Relaxed structures: TaSe2

The amount of Na in TaSe2 was varied, by putting it in place of one Ta atom (site 2 of 2) in cells of 48 and 12 atoms. In each cell the atoms and the lattice relaxed.

TaSe2 (P63/mmc), relaxed in LDA (GPAW):
{"group": "P6_3/mmc", "cell": {"a": 3.395, "c": 24.364}, "sites": [["Se", "4f", "1/3", "2/3", 0.0681], ["Se", "4f", "1/3", "2/3", 0.6821], ["Ta", "2a", 0, 0, 0], ["Ta", "2b", 0, 0, 0.25]]}

Na substituting for Ta (site 2 of 2) in TaSe2 (P63/mmc), 6.25% Na, relaxed in r2SCAN+D3(BJ) (our DFT code):
{"group": "P-6m2", "cell": {"a": 6.972, "c": 25.166}, "sites": [["Na", "1a", 0, 0, 0], ["Se", "2h", "1/3", "2/3", 0.0623], ["Se", "2h", "1/3", "2/3", 0.3148], ["Se", "2i", "2/3", "1/3", 0.1853], ["Se", "2i", "2/3", "1/3", 0.4318], ["Se", "6n", 0.167, 0.334, 0.1851], ["Se", "6n", 0.168, 0.336, 0.4357], ["Se", "6n", 0.3327, 0.1663, 0.3149], ["Se", "6n", 0.3511, 0.1756, 0.0684], ["Ta", "1b", 0, 0, 0.5], ["Ta", "2g", 0, 0, 0.2497], ["Ta", "3j", 0.5124, 0.0248, 0], ["Ta", "3k", 0.5081, 0.0162, 0.5], ["Ta", "6n", 0.5002, 0.0004, 0.25]]}

Na substituting for Ta (site 2 of 2) in TaSe2 (P63/mmc), 6.25% Na, relaxed in rVV10 (our DFT code):
{"group": "P-6m2", "cell": {"a": 7.071, "c": 25.372}, "sites": [["Na", "1a", 0, 0, 0], ["Se", "2h", "1/3", "2/3", 0.063], ["Se", "2h", "1/3", "2/3", 0.3158], ["Se", "2i", "2/3", "1/3", 0.1847], ["Se", "2i", "2/3", "1/3", 0.4338], ["Se", "6n", 0.1667, 0.3335, 0.434], ["Se", "6n", 0.167, 0.3339, 0.1846], ["Se", "6n", 0.3329, 0.1664, 0.3161], ["Se", "6n", 0.3505, 0.1753, 0.0691], ["Ta", "1b", 0, 0, 0.5], ["Ta", "2g", 0, 0, 0.2501], ["Ta", "3j", 0.5122, 0.0245, 0], ["Ta", "3k", 0.5003, 0.0006, 0.5], ["Ta", "6n", 0.5005, 0.0009, 0.2503]]}

Na substituting for Ta (site 2 of 2) in TaSe2 (P63/mmc), 6.25% Na, relaxed in r2SCAN+rVV10 (our DFT code):
{"group": "P-6m2", "cell": {"a": 6.979, "c": 25.251}, "sites": [["Na", "1a", 0, 0, 0], ["Se", "2h", "1/3", "2/3", 0.0622], ["Se", "2h", "1/3", "2/3", 0.3148], ["Se", "2i", "2/3", "1/3", 0.1857], ["Se", "2i", "2/3", "1/3", 0.4321], ["Se", "6n", 0.167, 0.3339, 0.1855], ["Se", "6n", 0.168, 0.3359, 0.4358], ["Se", "6n", 0.3327, 0.1663, 0.3149], ["Se", "6n", 0.3515, 0.1757, 0.0683], ["Ta", "1b", 0, 0, 0.5], ["Ta", "2g", 0, 0, 0.25], ["Ta", "3j", 0.5123, 0.0246, 0], ["Ta", "3k", 0.5078, 0.0156, 0.5], ["Ta", "6n", 0.5002, 0.0004, 0.2502]]}

Na substituting for Ta (site 2 of 2) in TaSe2 (P63/mmc), 6.25% Na, relaxed in HSE06+D3(BJ) (our DFT code):
{"group": "P-6m2", "cell": {"a": 6.849, "c": 24.0}, "sites": [["Na", "1a", 0, 0, 0], ["Se", "2h", "1/3", "2/3", 0.0652], ["Se", "2h", "1/3", "2/3", 0.318], ["Se", "2i", "2/3", "1/3", 0.181], ["Se", "2i", "2/3", "1/3", 0.4282], ["Se", "6n", 0.1671, 0.3342, 0.1811], ["Se", "6n", 0.1682, 0.3363, 0.4326], ["Se", "6n", 0.3322, 0.1661, 0.3182], ["Se", "6n", 0.3472, 0.1736, 0.0714], ["Ta", "1b", 0, 0, 0.5], ["Ta", "2g", 0, 0, 0.2493], ["Ta", "3j", 0.5123, 0.0246, 0], ["Ta", "3k", 0.5087, 0.0173, 0.5], ["Ta", "6n", 0.5006, 0.0012, 0.2496]]}

Na substituting for Ta (site 2 of 2) in TaSe2 (P63/mmc), 25% Na, relaxed in r2SCAN+D3(BJ) (our DFT code):
12
Lattice="3.4223 0 0 -1.7111 2.9638 0 0 0 26.3397" pbc="T T T"
Se 0 1.976 1.422
Se 1.711 0.988 4.373
Na 0 0 6.585
Se 1.711 0.988 8.797
Se 0 1.976 11.748
Ta 0 0 13.405
Se 1.711 0.988 15.067
Se 0 1.976 18.091
Ta 0 0 19.755
Se 0 1.976 21.419
Se 1.711 0.988 24.442
Ta 0 0 26.105

Na substituting for Ta (site 2 of 2) in TaSe2 (P63/mmc), 25% Na, relaxed in rVV10 (our DFT code):
12
Lattice="3.4699 0 0 -1.7349 3.005 0 0 0 26.6084" pbc="T T T"
Se 0 2.003 1.453
Se 1.735 1.002 4.406
Na 0 0 6.652
Se 1.735 1.002 8.898
Se 0 2.003 11.851
Ta 0 0 13.547
Se 1.735 1.002 15.246
Se 0 2.003 18.259
Ta 0 0 19.956
Se 0 2.003 21.654
Se 1.735 1.002 24.667
Ta 0 0 26.366

Na substituting for Ta (site 2 of 2) in TaSe2 (P63/mmc), 25% Na, relaxed in LDA (GPAW):
12
Lattice="3.3486 0 0 -1.6743 2.9 0 0 0 25.4431" pbc="T T T"
Se 0 1.933 1.464
Se 1.674 0.967 4.16
Na 0 0 6.361
Se 1.674 0.967 8.561
Se 0 1.933 11.258
Ta 0 0 12.941
Se 1.674 0.967 14.621
Se 0 1.933 17.411
Ta 0 0 19.082
Se 0 1.933 20.754
Se 1.674 0.967 23.544
Ta 0 0 25.223

Na substituting for Ta (site 2 of 2) in TaSe2 (P63/mmc), 25% Na, relaxed in r2SCAN+rVV10 (our DFT code):
12
Lattice="3.4265 0 0 -1.7132 2.9674 0 0 0 26.4326" pbc="T T T"
Se 0 1.978 1.424
Se 1.713 0.989 4.386
Na 0 0 6.608
Se 1.713 0.989 8.83
Se 0 1.978 11.792
Ta 0 0 13.45
Se 1.713 0.989 15.113
Se 0 1.978 18.159
Ta 0 0 19.824
Se 0 1.978 21.49
Se 1.713 0.989 24.536
Ta 0 0 26.199

Na substituting for Ta (site 2 of 2) in TaSe2 (P63/mmc), 25% Na, relaxed in HSE06+D3(BJ) (our DFT code):
12
Lattice="3.3485 0 0 -1.6743 2.8999 0 0 0 25.4807" pbc="T T T"
Se 0 1.933 1.381
Se 1.674 0.967 4.166
Na 0 0 6.37
Se 1.674 0.967 8.574
Se 0 1.933 11.359
Ta 0 0 13.039
Se 1.674 0.967 14.719
Se 0 1.933 17.44
Ta 0 0 19.111
Se 0 1.933 20.781
Se 1.674 0.967 23.502
Ta 0 0 25.182
